Relaxed structures: Sc5Fe

In Sc5Fe, a fraction x of the Fe atoms was replaced by Ru. Every composition used one cell of 12 atoms with 2 of these sites, and the atoms and the lattice relaxed.

Sc5Fe (P-1), relaxed in r2SCAN (our DFT code):
{"group": "P-1", "cell": {"a": 3.247, "b": 5.806, "c": 7.73, "alpha": 68.92, "beta": 89.98, "gamma": 73.77}, "sites": [["Fe", "1b", 0, 0, 0.5], ["Sc", "1a", 0, 0, 0], ["Sc", "2i", 0.3373, 0.3254, 0.22], ["Sc", "2i", 0.3681, 0.2637, 0.6294]]}

Sc5Fe (P-1), relaxed in PBEsol (our DFT code):
{"group": "P-1", "cell": {"a": 3.202, "b": 5.726, "c": 7.591, "alpha": 111.04, "beta": 90.0, "gamma": 106.22}, "sites": [["Fe", "1b", 0, 0, 0.5], ["Sc", "1a", 0, 0, 0], ["Sc", "2i", 0.3364, 0.6729, 0.2173], ["Sc", "2i", 0.3682, 0.7366, 0.63]]}

Sc5Fe (P-1), relaxed in BEEF-vdW (VASP):
{"group": "P-1", "cell": {"a": 3.25, "b": 5.788, "c": 7.676, "alpha": 68.97, "beta": 89.99, "gamma": 73.7}, "sites": [["Fe", "1b", 0, 0, 0.5], ["Sc", "1a", 0, 0, 0], ["Sc", "2i", 0.336, 0.328, 0.2166], ["Sc", "2i", 0.3673, 0.2652, 0.631]]}

Sc5Fe (P-1), relaxed in r2SCAN+rVV10 (our DFT code):
{"group": "P-1", "cell": {"a": 3.239, "b": 5.785, "c": 7.697, "alpha": 68.92, "beta": 89.99, "gamma": 73.75}, "sites": [["Fe", "1b", 0, 0, 0.5], ["Sc", "1a", 0, 0, 0], ["Sc", "2i", 0.337, 0.3261, 0.2193], ["Sc", "2i", 0.3679, 0.2641, 0.6296]]}

Sc5Fe (P-1), relaxed in HISS (our DFT code):
{"group": "P-1", "cell": {"a": 3.279, "b": 5.8, "c": 7.804, "alpha": 111.17, "beta": 90.02, "gamma": 106.41}, "sites": [["Fe", "1b", 0, 0, 0.5], ["Sc", "1a", 0, 0, 0], ["Sc", "2i", 0.3364, 0.673, 0.223], ["Sc", "2i", 0.366, 0.7319, 0.6288]]}

Sc5Fe (P-1), relaxed in HSE06 (our DFT code):
{"group": "P-1", "cell": {"a": 3.26, "b": 5.803, "c": 7.78, "alpha": 68.9, "beta": 89.99, "gamma": 73.69}, "sites": [["Fe", "1b", 0, 0, 0.5], ["Sc", "1a", 0, 0, 0], ["Sc", "2i", 0.3377, 0.3246, 0.2233], ["Sc", "2i", 0.3667, 0.2663, 0.6291]]}

Sc10FeRu (P-1), relaxed in BEEF-vdW (VASP):
{"group": "P-1", "cell": {"a": 5.809, "b": 6.579, "c": 7.792, "alpha": 102.18, "beta": 105.96, "gamma": 106.44}, "sites": [["Fe", "1f", 0.5, 0, 0.5], ["Ru", "1h", 0.5, 0.5, 0.5], ["Sc", "2i", 0.0015, 0.2511, 0.0029], ["Sc", "2i", 0.0955, 0.6203, 0.3676], ["Sc", "2i", 0.0979, 0.1113, 0.366], ["Sc", "2i", 0.4571, 0.8147, 0.7865], ["Sc", "2i", 0.4589, 0.3076, 0.7864]]}

Sc10FeRu (P-1), relaxed in r2SCAN+rVV10 (our DFT code):
{"group": "P-1", "cell": {"a": 5.807, "b": 6.552, "c": 7.798, "alpha": 102.1, "beta": 105.86, "gamma": 106.38}, "sites": [["Fe", "1f", 0.5, 0, 0.5], ["Ru", "1h", 0.5, 0.5, 0.5], ["Sc", "2i", 0.0012, 0.251, 0.0024], ["Sc", "2i", 0.0996, 0.6213, 0.3694], ["Sc", "2i", 0.1013, 0.1131, 0.3676], ["Sc", "2i", 0.456, 0.8134, 0.7838], ["Sc", "2i", 0.4575, 0.3069, 0.7835]]}

Sc10FeRu (P-1), relaxed in HISS (our DFT code):
{"group": "P-1", "cell": {"a": 5.822, "b": 6.603, "c": 7.888, "alpha": 102.07, "beta": 105.31, "gamma": 106.45}, "sites": [["Fe", "1f", 0.5, 0, 0.5], ["Ru", "1h", 0.5, 0.5, 0.5], ["Sc", "2i", 0.0013, 0.2508, 0.0003], ["Sc", "2i", 0.1002, 0.6203, 0.3704], ["Sc", "2i", 0.1011, 0.1151, 0.37], ["Sc", "2i", 0.4505, 0.81, 0.7787], ["Sc", "2i", 0.4519, 0.3051, 0.779]]}

Sc10FeRu (P-1), relaxed in HSE06 (our DFT code):
{"group": "P-1", "cell": {"a": 5.827, "b": 6.574, "c": 7.878, "alpha": 102.04, "beta": 105.57, "gamma": 106.38}, "sites": [["Fe", "1f", 0.5, 0, 0.5], ["Ru", "1h", 0.5, 0.5, 0.5], ["Sc", "2i", 0.0011, 0.251, 0.0009], ["Sc", "2i", 0.1002, 0.6208, 0.3699], ["Sc", "2i", 0.1013, 0.1143, 0.3689], ["Sc", "2i", 0.4531, 0.811, 0.7791], ["Sc", "2i", 0.4544, 0.3055, 0.7791]]}

Sc5Ru (P-1), relaxed in r2SCAN (our DFT code):
{"group": "P-1", "cell": {"a": 3.312, "b": 5.848, "c": 7.711, "alpha": 69.12, "beta": 89.98, "gamma": 73.55}, "sites": [["Ru", "1b", 0, 0, 0.5], ["Sc", "1a", 0, 0, 0], ["Sc", "2i", 0.3364, 0.3273, 0.2142], ["Sc", "2i", 0.3644, 0.271, 0.6328]]}

Sc5Ru (started in P-1), relaxed in PBEsol (our DFT code):
{"group": "C2/m", "cell": {"a": 11.059, "b": 3.27, "c": 7.584, "beta": 111.8}, "sites": [["Ru", "2c", 0, 0, 0.5], ["Sc", "2a", 0, 0, 0], ["Sc", "4i", 0.1365, 0.5, 0.3657], ["Sc", "4i", 0.164, 0.5, 0.7884]]}

Sc5Ru (started in P-1), relaxed in BEEF-vdW (VASP):
{"group": "C2/m", "cell": {"a": 11.175, "b": 3.318, "c": 7.661, "beta": 111.71}, "sites": [["Ru", "2c", 0, 0, 0.5], ["Sc", "2a", 0, 0, 0], ["Sc", "4i", 0.1372, 0.5, 0.3648], ["Sc", "4i", 0.1646, 0.5, 0.7896]]}

Sc5Ru (P-1), relaxed in r2SCAN+rVV10 (our DFT code):
{"group": "P-1", "cell": {"a": 3.305, "b": 5.827, "c": 7.675, "alpha": 69.13, "beta": 89.98, "gamma": 73.53}, "sites": [["Ru", "1b", 0, 0, 0.5], ["Sc", "1a", 0, 0, 0], ["Sc", "2i", 0.3361, 0.3278, 0.2134], ["Sc", "2i", 0.3641, 0.2717, 0.6332]]}

Sc5Ru (P-1), relaxed in HISS (our DFT code):
{"group": "P-1", "cell": {"a": 3.319, "b": 5.845, "c": 7.806, "alpha": 69.11, "beta": 89.98, "gamma": 73.5}, "sites": [["Ru", "1b", 0, 0, 0.5], ["Sc", "1a", 0, 0, 0], ["Sc", "2i", 0.336, 0.3279, 0.2194], ["Sc", "2i", 0.3644, 0.271, 0.6306]]}
